Relaxed structures: ZrNb3Si2C6

The amount of N in ZrNb3Si2C6 was varied, by putting it in place of one C atom (site 5 of 6) in cells of 48 and 12 atoms. In each cell the atoms and the lattice relaxed.

ZrNb3Si2C6 (P3m1), relaxed in AM05 (Quantum ESPRESSO):
{"group": "P3m1", "cell": {"a": 3.289, "c": 16.728}, "sites": [["C", "1a", 0, 0, 0.1392], ["C", "1a", 0, 0, 0.6226], ["C", "1b", "1/3", "2/3", 0.4344], ["C", "1b", "1/3", "2/3", 0.7944], ["C", "1c", "2/3", "1/3", 0.2865], ["C", "1c", "2/3", "1/3", 0.968], ["Nb", "1a", 0, 0, 0.0113], ["Nb", "1b", "1/3", "2/3", 0.6703], ["Nb", "1c", "2/3", "1/3", 0.8417], ["Si", "1b", "1/3", "2/3", 0.3223], ["Si", "1c", "2/3", "1/3", 0.1727], ["Zr", "1a", 0, 0, 0.4904]]}

N substituting for C (site 5 of 6) in ZrNb3Si2C6 (P3m1), 4.17% N, relaxed in r2SCAN (VASP):
{"group": "P3m1", "cell": {"a": 6.614, "c": 16.731}, "sites": [["C", "1a", 0, 0, 0.792], ["C", "1b", "1/3", "2/3", 0.1411], ["C", "1b", "1/3", "2/3", 0.6238], ["C", "1c", "2/3", "1/3", 0.2877], ["C", "1c", "2/3", "1/3", 0.9689], ["C", "3d", 0.1662, 0.3325, 0.2883], ["C", "3d", 0.1669, 0.3339, 0.968], ["C", "3d", 0.333, 0.1665, 0.1408], ["C", "3d", 0.3347, 0.1674, 0.6199], ["C", "3d", 0.5002, 0.0003, 0.4361], ["C", "3d", 0.5004, 0.0008, 0.7941], ["N", "1a", 0, 0, 0.4286], ["Nb", "1a", 0, 0, 0.6668], ["Nb", "1b", "1/3", "2/3", 0.0109], ["Nb", "1c", "2/3", "1/3", 0.8419], ["Nb", "3d", 0.1656, 0.3313, 0.8405], ["Nb", "3d", 0.3327, 0.1663, 0.0107], ["Nb", "3d", 0.5009, 0.0018, 0.6694], ["Si", "1a", 0, 0, 0.3215], ["Si", "1c", "2/3", "1/3", 0.1737], ["Si", "3d", 0.1667, 0.3334, 0.1739], ["Si", "3d", 0.5006, 0.0013, 0.3239], ["Zr", "1b", "1/3", "2/3", 0.4935], ["Zr", "3d", 0.327, 0.1635, 0.4892]]}

N substituting for C (site 5 of 6) in ZrNb3Si2C6 (P3m1), 4.17% N, relaxed in PBE (VASP):
{"group": "P3m1", "cell": {"a": 6.626, "c": 16.781}, "sites": [["C", "1a", 0, 0, 0.7919], ["C", "1b", "1/3", "2/3", 0.1406], ["C", "1b", "1/3", "2/3", 0.6244], ["C", "1c", "2/3", "1/3", 0.2876], ["C", "1c", "2/3", "1/3", 0.9688], ["C", "3d", 0.1663, 0.3326, 0.2882], ["C", "3d", 0.1669, 0.3338, 0.9678], ["C", "3d", 0.333, 0.1665, 0.1403], ["C", "3d", 0.3346, 0.1673, 0.6204], ["C", "3d", 0.5001, 0.0003, 0.4363], ["C", "3d", 0.5003, 0.0006, 0.7941], ["N", "1a", 0, 0, 0.4291], ["Nb", "1a", 0, 0, 0.667], ["Nb", "1b", "1/3", "2/3", 0.0108], ["Nb", "1c", "2/3", "1/3", 0.8419], ["Nb", "3d", 0.1657, 0.3313, 0.8406], ["Nb", "3d", 0.3328, 0.1664, 0.0106], ["Nb", "3d", 0.501, 0.0019, 0.6695], ["Si", "1a", 0, 0, 0.3214], ["Si", "1c", "2/3", "1/3", 0.1732], ["Si", "3d", 0.1667, 0.3334, 0.1734], ["Si", "3d", 0.5006, 0.0013, 0.3237], ["Zr", "1b", "1/3", "2/3", 0.494], ["Zr", "3d", 0.327, 0.1635, 0.4897]]}

N substituting for C (site 5 of 6) in ZrNb3Si2C6 (P3m1), 16.7% N, relaxed in r2SCAN (VASP):
12
Lattice="3.2896 0 0 -1.6448 -2.8489 0 0 0 -16.6981" pbc="T T T"
C 1.645 -0.95 -16.157
Nb 1.645 -0.95 -14.029
C 0 -1.899 -13.237
Nb 0 -1.899 -11.141
C 0 0 -10.33
Zr 0 0 -8.211
N 0 -1.899 -7.196
Si 0 -1.899 -5.414
C 1.645 -0.95 -4.858
Si 1.645 -0.95 -2.923
C 0 0 -2.388
Nb 0 0 -0.195

N substituting for C (site 5 of 6) in ZrNb3Si2C6 (P3m1), 16.7% N, relaxed in PBE (VASP):
12
Lattice="3.2972 0 0 -1.6486 -2.8554 0 0 0 -16.7457" pbc="T T T"
C 1.649 -0.952 -16.199
Nb 1.649 -0.952 -14.069
C 0 -1.904 -13.273
Nb 0 -1.904 -11.174
C 0 0 -10.37
Zr 0 0 -8.241
N 0 -1.904 -7.223
Si 0 -1.904 -5.426
C 1.649 -0.952 -4.87
Si 1.649 -0.952 -2.923
C 0 0 -2.386
Nb 0 0 -0.194

N substituting for C (site 5 of 6) in ZrNb3Si2C6 (P3m1), 16.7% N, relaxed in AM05 (Quantum ESPRESSO):
12
Lattice="3.2714 0 0 -1.6357 -2.8331 0 0 0 -16.6281" pbc="T T T"
C 1.636 -0.944 -16.083
Nb 1.636 -0.944 -13.973
C 0 -1.889 -13.179
Nb 0 -1.889 -11.098
C 0 0 -10.297
Zr 0 0 -8.184
N 0 -1.889 -7.179
Si 0 -1.889 -5.385
C 1.636 -0.944 -4.837
Si 1.636 -0.944 -2.896
C 0 0 -2.369
Nb 0 0 -0.196
